Trigonal SrAu2Al from first principles

This crystal was derived from SrPt2Al (R-3m) by replacing Pt by Au.

r2SCAN: meta-GGA DFT (our DFT code), gave the structure
PBEsol: plane-wave DFT (our DFT code), relaxed for itself

Computing times, on virtual CPUs of a shared AMD EPYC server
Method | k-points | One run
r2SCAN (our DFT code) | 11×11×11 | 58 s on 1 CPU
PBEsol (our DFT code) | 11×11×11 | 35 s on 1 CPU
MS-PBEl (VASP) | 11×11×11 | not given
r2SCAN+SOC (our DFT code) | 11×11×11 | 90 s on 1 CPU
HSE06 (our DFT code) | 9×9×9 | 37 s on 6 CPUs
HSE12s (our DFT code) | 9×9×9 | 41 s on 6 CPUs
One run is the wall time to compute the 4-atom cell from scratch, at fixed geometry with those k-points, plus any analysis of its bands, orbitals and charges, which differs between methods.

The plasma energy is the unscreened one, from the bands' slopes on the Fermi surface, which was sampled on a fine grid of its own, and not on the k-mesh. It is not the plasmon's energy, which is shifted by transitions between bands. Among metals that have been measured, Drude fits to optical data mostly come within 10% of such values for simple and noble metals. They are up to about 40% lower for transition metals and their compounds, and lower still for strongly correlated ones. The mean over directions is a root mean square, and can be far from the value in any one direction: here the values in the basal plane and along c differ by a factor of up to 2.9. Spin-orbit coupling can matter with Au: in tests on metals with 5d elements, it lowered the plasma energy by 5% typically and 17% at most. The resistivity is only the part that phonons cause in a perfect, ordered crystal, by the Boltzmann equation with harmonic phonons and no thermal expansion. In tests, half of 74 compounds measured 1.1 to 2 times r2SCAN's value, or 1.2 to 2.1 times PBEsol's, in part from their defects. A quarter measured more, carbides often several times as much, and a few about a third less than was computed. Spin-orbit coupling is left out, and can matter with Au: in tests with Ta, W, Re, Ir and Pt, leaving it out put the resistivity 4 to 36% low. The mean over directions is the inverse of the mean conductivity, and is near a polycrystal's value.

Trigonal, R-3m (No. 166, hexagonal axes), with a = 4.477 Å, c = 16.421 Å
Al 3b (0, 0, 1/2)
Sr 3a (0, 0, 0)
Au 6c (0, 0, 0.2030)

At 0 K, r2SCAN finds no imaginary vibration in a supercell of 256 atoms.

Formation energy (eV/atom): r2SCAN gives −0.694, PBEsol gives −0.635
Volume per atom (Å³): r2SCAN gives 23.76, PBEsol gives 23.20
Resistivity from phonons at 300 K (mean over directions), in μΩ cm: r2SCAN gives 11.7, PBEsol gives 12.2
Drude plasma energy (mean over directions), in eV: r2SCAN gives 6.08, PBEsol gives 6.02

It has no band gap in r2SCAN. It has none in HSE06 or HSE12s either.